Relaxed structures: Sc5InN6

Films of Sc5InN6 with (010) faces were cut to different thicknesses. Each has the bulk's composition, and bare surfaces. Indices refer to the conventional cell of the ordered crystal (C2/m). On the cubic axes of the simpler crystal in which Sc and In aren't told apart, (010) is of the type {110}. The in-plane lattice was held at the bulk's, and all atoms relaxed.

Sc5InN6 (C2/m), relaxed in PBE (VASP):
{"group": "C2/m", "cell": {"a": 5.577, "b": 9.654, "c": 5.575, "beta": 109.54}, "sites": [["In", "2b", 0, 0.5, 0], ["N", "4i", 0.2416, 0, 0.2584], ["N", "8j", 0.2429, 0.1723, 0.7458], ["Sc", "2c", 0, 0, 0.5], ["Sc", "4g", 0, 0.1671, 0], ["Sc", "4h", 0, 0.3327, 0.5]]}

The (010) surface of Sc5InN6 (C2/m), 4.8 Å film, relaxed in PBE (VASP):
12
Lattice="5.5747 0 0 -1.865 5.2556 0 0 0 16.3269" pbc="T T F"
N 0.953 1.35 6.564
N 2.757 3.906 6.564
Sc 2.787 0 6.666
Sc -0.932 2.628 6.665
In 0 0 8.163
N 3.644 1.364 8.163
Sc 1.855 2.628 8.163
N 0.066 3.892 8.163
Sc 2.787 0 9.661
Sc -0.932 2.628 9.662
N 0.953 1.35 9.763
N 2.757 3.906 9.763

The (010) surface of Sc5InN6 (C2/m), 9.7 Å film, relaxed in PBE (VASP):
24
Lattice="5.5747 0 0 -1.865 5.2556 0 0 0 21.1539" pbc="T T F"
N 0.961 1.361 6.589
N 2.748 3.895 6.589
Sc 2.787 0 6.702
Sc -0.932 2.628 6.702
In 0 0 8.03
Sc 1.855 2.628 8.027
N 3.652 1.359 8.066
N 0.058 3.896 8.066
Sc 2.787 0 9.847
N 0.931 1.336 9.887
Sc -0.932 2.628 9.852
N 2.779 3.92 9.887
Sc 0 0 11.301
N 3.711 1.292 11.267
Sc 1.855 2.628 11.307
N -0.001 3.964 11.267
Sc 2.787 0 13.127
N 0.99 1.269 13.088
In -0.932 2.628 13.124
N 2.72 3.987 13.088
Sc 0 0 14.452
Sc 1.855 2.628 14.451
N 3.681 1.267 14.565
N 0.029 3.989 14.565

The (010) surface of Sc5InN6 (C2/m), 14.5 Å film, relaxed in PBE (VASP):
36
Lattice="5.5747 0 0 -1.865 5.2556 0 0 0 25.9809" pbc="T T F"
N 0.961 1.36 6.585
N 2.749 3.896 6.585
Sc 2.787 0 6.697
Sc -0.932 2.628 6.698
In 0 0 8.043
Sc 1.855 2.628 8.041
N 3.65 1.359 8.079
N 0.059 3.897 8.079
Sc 2.787 0 9.818
Sc -0.932 2.628 9.825
N 0.922 1.341 9.858
N 2.788 3.914 9.858
N 3.698 1.279 11.306
N 0.012 3.976 11.306
Sc 0 0 11.357
Sc 1.855 2.628 11.353
Sc 2.787 0 12.99
N 0.989 1.267 12.99
In -0.932 2.628 12.99
N 2.72 3.989 12.99
Sc 0 0 14.624
Sc 1.855 2.628 14.628
N 3.698 1.279 14.674
N 0.012 3.976 14.674
N 0.922 1.341 16.123
N 2.788 3.914 16.123
Sc 2.787 0 16.163
Sc -0.932 2.628 16.156
In 0 0 17.938
N 3.65 1.359 17.902
Sc 1.855 2.628 17.94
N 0.059 3.897 17.902
Sc 2.787 0 19.284
Sc -0.932 2.628 19.283
N 0.961 1.36 19.396
N 2.749 3.896 19.396
